Crystal record: Pd4Au3Ag2In3 (Imm2)

The starting structure is that of Pd2AuIn (Fm-3m), with 1/3 of the Pd replaced by Ag in one ordered arrangement.

How was it computed?
Structure relaxed by PBE in a DFT program. Relaxed separately: the machine-learned potential MACE-MPA-0.

Computing times, on virtual CPUs of a shared Intel Xeon (Granite Rapids) server
Method | k-points | One run
PBE | 8×8×8 | 3.7 min on 4 CPUs
r2SCAN | 8×8×8 | 4.1 min on 2 CPUs
MACE-MPA-0 | n/a | under 1 s on 1 CPU
One run is the wall time to compute the 12-atom cell from scratch, at fixed geometry with those k-points, plus any analysis of its bands, orbitals and charges, which differs between methods.

The density of states is a broadened average over interpolated bands, and can be 20% or more from the value at the Fermi level itself.

What does the calculation predict?
Property | PBE | MACE-MPA-0
Formation energy (eV/atom) | −0.305 | −0.318
Volume per atom (Å³) | 17.70 | 17.70
Bulk modulus (GPa) | n/a | 109
Density of states within 0.4 eV of E_F (states/eV per atom) | 0.35 | n/a
Highest phonon at Γ (cm⁻¹) | 160 | 151

It has no band gap in PBE.

What is known of its stability?
At 0 K, PBE finds no imaginary vibration at the zone centre.

Where are the atoms?
{"space_group": "Imm2 (No. 44)", "abc_angstrom": [4.197, 12.466, 8.12], "angles": [90, 90, 90], "sites": [["Pd", "4d", 0, 0.1728, 0.2491], ["Pd", "2b", 0.5, 0, 0.2494], ["Pd", "2b", 0, 0.5, 0.2494], ["Ag", "4d", 0, 0.1624, 0.7512], ["In", "4d", 0, 0.3368, 0.9924], ["In", "2a", 0, 0, 0.0166], ["Au", "4d", 0, 0.3336, 0.5034], ["Au", "2a", 0, 0, 0.4926]]}